Relaxed structures: SbP5

In SbP5, one P atom in 30 (site 2 of 5) was replaced by Ge, As or Te. All runs used one cell of 36 atoms, in which the atoms and the lattice relaxed.

SbP5 (Cm), relaxed in r2SCAN+D3(BJ):
{"group": "Cm", "cell": {"a": 13.077, "b": 3.5, "c": 5.657, "beta": 107.67}, "sites": [["P", "2a", 0.0163, 0, 0.4864], ["P", "2a", 0.1307, 0.5, 0.6248], ["P", "2a", 0.2192, 0.5, 0.3445], ["P", "2a", 0.3324, 0, 0.4824], ["P", "2a", 0.3524, 0, 0.8924], ["Sb", "2a", 0.4988, 0.5, 0.0037]]}

SbP5 (Cm), relaxed in rVV10:
{"group": "Cm", "cell": {"a": 13.983, "b": 3.531, "c": 5.843, "beta": 110.04}, "sites": [["P", "2a", 0.0232, 0, 0.4817], ["P", "2a", 0.1338, 0.5, 0.6283], ["P", "2a", 0.2144, 0.5, 0.351], ["P", "2a", 0.3253, 0, 0.4816], ["P", "2a", 0.3553, 0, 0.8923], ["Sb", "2a", 0.4979, 0.5, 0.9993]]}

Ge substituting for P (site 2 of 5) in SbP5 (Cm), 1 in 30, relaxed in r2SCAN+D3(BJ):
36
Lattice="7.1182 -5.2875 0.0704 -7.1182 -5.2875 -0.0704 5.7758 0 -9.6738" pbc="T T T"
Sb -1.329 -5.309 -9.653
Sb 5.76 -7.05 -9.642
Sb 5.789 -3.504 -9.583
P 7.349 -8.8 -8.741
P 7.349 -5.3 -8.741
P 7.359 -1.763 -8.706
P 2.839 -8.822 -7.979
P 2.839 -5.278 -7.979
P 2.857 -1.763 -7.918
P 4.186 -7.05 -7.485
P 11.336 -5.282 -7.362
P 4.218 -3.531 -7.432
P -1.311 -3.528 -5.788
P 5.808 -5.285 -5.718
P 5.795 -1.763 -5.717
P 7.176 -7.05 -5.263
P 0.05 -5.291 -5.323
P 7.168 -3.521 -5.253
Sb -4.257 -5.287 -4.859
Sb 2.869 -7.05 -4.802
Sb 2.861 -3.525 -4.788
P 4.451 -8.811 -3.913
P 4.451 -5.289 -3.913
P 4.431 -1.763 -3.888
P -0.074 -8.81 -3.106
P -0.074 -5.29 -3.106
P -0.063 -1.763 -3.108
P 1.284 -7.05 -2.639
P 1.321 -3.499 -2.613
P 8.439 -5.313 -2.543
Ge 2.929 -1.763 -1.05
P 2.966 -5.305 -0.851
P -4.152 -3.508 -0.921
P -2.748 -5.193 -0.51
P 4.302 -7.05 -0.397
P 4.37 -3.619 -0.44

Ge substituting for P (site 2 of 5) in SbP5 (Cm), 1 in 30, relaxed in rVV10:
36
Lattice="7.3359 -5.3557 0.1746 -7.3359 -5.3557 -0.1746 5.8143 0 -10.0259" pbc="T T T"
Sb -1.487 -5.371 -10.097
Sb 5.834 -7.141 -9.98
Sb 5.849 -3.556 -9.923
P 7.446 -8.915 -9.039
P 7.446 -5.367 -9.039
P 7.434 -1.785 -9.02
P 2.798 -8.935 -8.32
P 2.798 -5.347 -8.32
P 2.819 -1.785 -8.239
P 4.169 -7.141 -7.829
P 4.204 -3.58 -7.765
P 11.54 -5.346 -7.59
P -1.415 -7.141 -6.017
P -1.395 -3.571 -6.015
P 5.94 -5.355 -5.841
P -0.022 -5.362 -5.52
P 7.326 -7.141 -5.344
P 7.314 -3.565 -5.346
Sb -4.434 -5.351 -5.137
Sb 2.914 -7.141 -4.973
Sb 2.901 -3.575 -4.963
P 4.517 -8.924 -4.036
P 4.517 -5.357 -4.036
P 4.488 -1.785 -4.018
P -0.138 -8.921 -3.259
P -0.138 -5.361 -3.259
P -0.121 -1.785 -3.25
P 1.255 -7.141 -2.797
P 1.283 -3.56 -2.775
P 8.619 -5.367 -2.601
P -4.248 -3.548 -0.976
Ge 3.033 -1.785 -1.043
P 3.088 -5.379 -0.801
P -2.834 -5.254 -0.539
P 4.502 -3.672 -0.364
P 4.435 -7.141 -0.305

As substituting for P (site 2 of 5) in SbP5 (Cm), 1 in 30, relaxed in r2SCAN+D3(BJ):
36
Lattice="7.2384 -5.265 0.1023 -7.2384 -5.265 -0.1023 5.8273 0 -9.7222" pbc="T T T"
Sb 5.84 -7.02 -9.684
Sb -1.375 -5.28 -9.745
Sb 5.863 -3.495 -9.643
P 7.427 -8.765 -8.763
P 7.427 -5.275 -8.763
P 7.441 -1.755 -8.714
P 2.897 -8.784 -7.989
P 2.897 -5.256 -7.989
P 2.903 -1.755 -7.958
P 4.272 -7.02 -7.528
P 4.287 -3.509 -7.496
P 11.525 -5.266 -7.394
P 5.854 -8.776 -5.718
P 5.854 -5.264 -5.718
P 5.854 -1.755 -5.725
P -0.013 -5.266 -5.362
P 7.227 -7.02 -5.26
P 7.226 -3.509 -5.26
Sb 2.888 -7.02 -4.853
Sb 2.883 -3.515 -4.858
Sb 10.121 -5.26 -4.755
P 4.46 -1.755 -3.952
P 4.467 -8.775 -3.942
P 4.467 -5.265 -3.942
P -0.072 -8.768 -3.133
P -0.072 -5.272 -3.133
P -0.071 -1.755 -3.133
P 1.322 -7.02 -2.686
P 1.315 -3.515 -2.692
P 8.554 -5.26 -2.59
As -4.238 -7.02 -1.044
P -4.242 -3.488 -0.919
P 2.997 -5.287 -0.817
P -2.81 -5.172 -0.484
P 4.357 -7.02 -0.366
P 4.428 -3.603 -0.382

As substituting for P (site 2 of 5) in SbP5 (Cm), 1 in 30, relaxed in rVV10:
36
Lattice="7.4141 -5.3254 0.2353 -7.4141 -5.3254 -0.2353 5.7959 0 -10.1276" pbc="T T T"
Sb -1.565 -5.337 -10.286
Sb 5.833 -7.101 -10.091
Sb 5.849 -3.539 -10.05
P 7.437 -8.866 -9.11
P 7.437 -5.335 -9.11
P 7.439 -1.775 -9.07
P 2.785 -8.883 -8.383
P 2.785 -5.318 -8.383
P 2.793 -1.775 -8.34
P 4.191 -7.101 -7.932
P 4.205 -3.553 -7.893
P 11.619 -5.323 -7.658
P -1.458 -7.101 -6.097
P -1.462 -3.549 -6.086
P 5.952 -5.327 -5.851
P -0.082 -5.325 -5.576
P 7.333 -7.101 -5.335
P 7.332 -3.551 -5.341
Sb 2.89 -10.646 -5.059
Sb 2.895 -7.101 -5.055
Sb 2.89 -3.555 -5.059
P 4.493 -8.876 -4.084
P 4.493 -5.325 -4.084
P 4.488 -1.775 -4.1
P -0.158 -8.87 -3.308
P -0.158 -5.331 -3.308
P -0.155 -1.775 -3.301
P 1.267 -7.101 -2.874
P 1.264 -3.555 -2.874
P 8.678 -5.32 -2.639
As -4.317 -7.101 -1.141
P -4.312 -3.525 -0.992
P 3.102 -5.351 -0.756
P -2.873 -5.231 -0.511
P 4.541 -3.645 -0.276
P 4.472 -7.101 -0.249

Te substituting for P (site 2 of 5) in SbP5 (Cm), 1 in 30, relaxed in r2SCAN+D3(BJ):
36
Lattice="7.1157 -5.3613 0.0014 -7.1157 -5.3613 -0.0014 5.8658 0 -9.636" pbc="T T T"
Sb 5.907 -7.148 -9.622
Sb -1.188 -5.384 -9.551
Sb 5.928 -3.551 -9.549
P 7.483 -8.92 -8.731
P 7.483 -5.376 -8.731
P 7.408 -1.787 -8.511
P 2.857 -8.913 -7.926
P 2.857 -5.384 -7.926
P 2.76 -1.787 -7.835
P 4.225 -7.148 -7.353
P 11.19 -5.373 -7.23
P 4.074 -3.562 -7.231
P -1.058 -7.148 -5.976
P 5.907 -8.904 -5.747
P 5.907 -5.393 -5.747
P 7.254 -7.148 -5.254
P 0.189 -5.305 -5.323
P 7.305 -3.63 -5.322
Sb 2.955 -7.148 -4.815
Sb -4.076 -5.386 -4.816
Sb 3.04 -3.55 -4.814
P 4.702 -1.787 -4.071
P 4.551 -8.914 -3.942
P 4.551 -5.383 -3.942
P -0.184 -8.872 -3.124
P -0.184 -5.425 -3.124
P -0.286 -1.787 -3.063
P 1.209 -7.148 -2.555
P 8.117 -5.366 -2.427
P 1.001 -3.57 -2.429
Te 3.161 -1.787 -1.32
P 3.008 -5.423 -0.895
P -4.108 -3.513 -0.896
P -2.587 -5.116 -0.457
P 4.529 -3.82 -0.456
P 4.344 -7.148 -0.406

Te substituting for P (site 2 of 5) in SbP5 (Cm), 1 in 30, relaxed in rVV10:
36
Lattice="7.5233 -5.3909 0.0782 -7.5233 -5.3909 -0.0782 6.0978 0 -9.8885" pbc="T T T"
Sb 6.209 -7.188 -9.865
Sb -1.302 -5.412 -9.899
Sb 6.222 -3.573 -9.821
P 7.827 -8.98 -8.96
P 7.827 -5.396 -8.96
P 7.748 -1.797 -8.792
P 2.906 -8.943 -8.155
P 2.906 -5.432 -8.155
P 2.766 -1.797 -8.054
P 4.348 -7.188 -7.63
P 4.142 -3.585 -7.477
P 11.666 -5.4 -7.399
P -1.146 -7.188 -6.089
P -1.308 -3.574 -5.917
P 6.215 -5.411 -5.839
P 0.13 -5.339 -5.431
P 7.654 -3.646 -5.353
P 7.583 -7.188 -5.294
Sb -4.322 -5.411 -5.044
Sb 3.201 -3.574 -4.966
Sb 3.13 -7.188 -4.941
P 4.896 -1.797 -4.189
P 4.766 -8.976 -4.055
P 4.766 -5.4 -4.055
P -0.193 -8.918 -3.183
P -0.193 -5.458 -3.183
P -0.345 -1.797 -3.134
P 1.272 -7.188 -2.676
P 1.012 -3.582 -2.522
P 8.535 -5.403 -2.444
Te -4.141 -7.188 -1.393
P 3.18 -5.449 -0.87
P -4.343 -3.536 -0.948
P -2.781 -5.139 -0.477
P 4.743 -3.846 -0.399
P 4.54 -7.188 -0.337
